Ba3MnGaO6 (R-3c)

The starting structure is that of Sr3NiRhO6 (R-3c), with Ni replaced by Mn, Rh replaced by Ga, and Sr replaced by Ba.

Method
VASP relaxed the atoms and the lattice in PBE+U, with PBE PAW potentials (O, Mn_pv, Ga_d, Ba_sv_GW), a 520 eV cutoff, Gaussian smearing of 0.05 eV, U = 3.9 eV on Mn d and 3×3×3 k-points along the computed cell's own vectors. r2SCAN was run once at that geometry, with no U, from the same starting spins. The spins are collinear and spin–orbit coupling is left out, so no moment has an orbital part. An atom's moment is the part within a sphere round it, so the atoms' moments needn't add up to the cell's. In a test, such moments on V to Ni lay typically 0.2 to 0.4 μB from measured ordered moments. In a test, a search of spin orders like the one below ended with antiparallel spins for three in four known antiferromagnets, and with parallel ones for seven in eight ferromagnets.

Computing times, on virtual CPUs of a shared Intel Xeon server
Method | k-points | Work | Runs | Total CPU time
PBE+U (VASP) | 3×3×3 | 1 cell of 22 atoms, relaxed | 4 | 77 min
r2SCAN (VASP) | 3×3×3 | 1 cell of 22 atoms, fixed geometry | 1 | 41 min
A total includes any relaxation, mostly from another method's geometry, and further runs for band edges, spin states, other properties or references, whose cells and meshes can differ.

A machine-learned potential finds that the relaxed structure, once disturbed, distorts and gains about 34 meV per atom or more. In a metal, r2SCAN tends to overstate moments. The PBE+U formation energy is against the pure elements, each relaxed by the same method but with no U on Mn. It includes the fitted corrections of Wang et al. (2021) that the Materials Project uses: −0.687 eV for each O and −1.668 eV for each Mn. In a test on known compounds, such values lay typically 0.05 eV per atom from measured enthalpies, and over 0.18 in one case of ten. It doesn't show whether the crystal is stable against other compounds.

Structure
The crystal is trigonal, R-3c (No. 167, hexagonal axes), with a = 10.275 Å, c = 11.219 Å. These and the sites are of the conventional cell, and the computed one has 22 atoms.

Element | Site | Position | Spin moment in PBE+U (μB) | Spin moment in r2SCAN (μB)
O | 36f | 0.1631, 0.1427, 0.1165 | −0.06 | −0.02
Mn | 6a | 0, 0, 1/4 | 4.21 | 3.94
Ga | 6b | 0, 0, 0 | 0.01 | 0.01
Ba | 18e | 0, 0.6360, 1/4 | 0.00 | 0.00

Results
Net spin moment of the 22-atom cell: PBE+U gives 8.00 μB, r2SCAN gives 8.00 μB
Formation energy: PBE+U gives −2.587 eV/atom
Volume: PBE+U gives 15.54 Å³ per atom

In PBE+U the state given has parallel spins, and no gap or one of under 0.1 eV. Its spins started with sizes of 5 μB on Mn. The crystal was first relaxed from a start with parallel spins, and one other pattern of signs was then tried at that geometry. The first state is the one given. The other had antiparallel spins that cancel, and lay 7 meV per atom of Mn above it. So small a difference leaves the true order open. The relaxation kept the symmetry of the atoms and their starting spins. Any distortions of under 0.02 Å were then averaged out.